Monoclinic BiSb3S6 from first principles

BiSb3S6 was built from BiSb3Te6 (Imm2; itself made from Sb2Te3 by substitution) by rearranging the Sb and Bi atoms into a pattern of space group C2/c, then replacing Te by S.

We optimised the atoms and lattice with plane-wave PBEsol in VASP, keeping the symmetry. We then ran the hybrid HSE06 (VASP) on the result.

Computing times, on virtual CPUs of a shared Intel Xeon server
Method | k-points | One run
PBEsol (VASP) | 5×5×5 | 2.6 min on 8 CPUs
r2SCAN (VASP) | 5×5×5 | 3.5 min on 12 CPUs
HSE06 (VASP) | 6×6×6 | 4.8 h on 16 CPUs
One run is the wall time to compute the 20-atom cell from scratch, at fixed geometry with those k-points, plus any analysis of its bands, orbitals and charges, which differs between methods. HSE06 (VASP) takes its exact exchange from every second k-point along each axis.

The cell's proportions changed by 27% as it relaxed. A machine-learned potential finds that this structure, once disturbed, distorts and gains at least 159 meV per atom. The formation energy's elemental references include the S8 molecule. HSE06 tends to make a metal's bands too wide and its moments too large, so a GGA is often nearer to measurement. The density of states is a broadened average over interpolated bands, and can be 20% or more from the value at the Fermi level itself.

data_BiSb3S6
_symmetry_space_group_name_H-M 'C2/c'
_symmetry_Int_Tables_number 15
_cell_length_a 6.575
_cell_length_b 19.214
_cell_length_c 7.424
_cell_angle_alpha 90
_cell_angle_beta 102.25
_cell_angle_gamma 90
loop_
_atom_site_label
_atom_site_fract_x
_atom_site_fract_y
_atom_site_fract_z
Sb1 0 0.3349 0.25
Sb2 0 0.1519 0.25
Sb3 0 0.5421 0.25
Bi1 0 0.0801 0.75
S1 0.2977 0.1336 0.046
S2 0.2259 0.0596 0.4695
S3 0.25 0.75 0
S4 0 0.216 0.75

Property | PBEsol | HSE06
Formation energy (eV/atom) | −0.074 | n/a
Volume per atom (Å³) | 22.91 | n/a
Density of states within 0.4 eV of E_F (states/eV per atom) | 0.33 | 0.26

It has no band gap in PBEsol, and the states at the Fermi level are mainly S p and Sb p. It has none in HSE06 either. The machine-learned potential MACE-MPA-0 has no result, as it relaxes the crystal to another structure.

A sample of this composition has been made, with a cell that fits Pnma (Kun et al., 2019).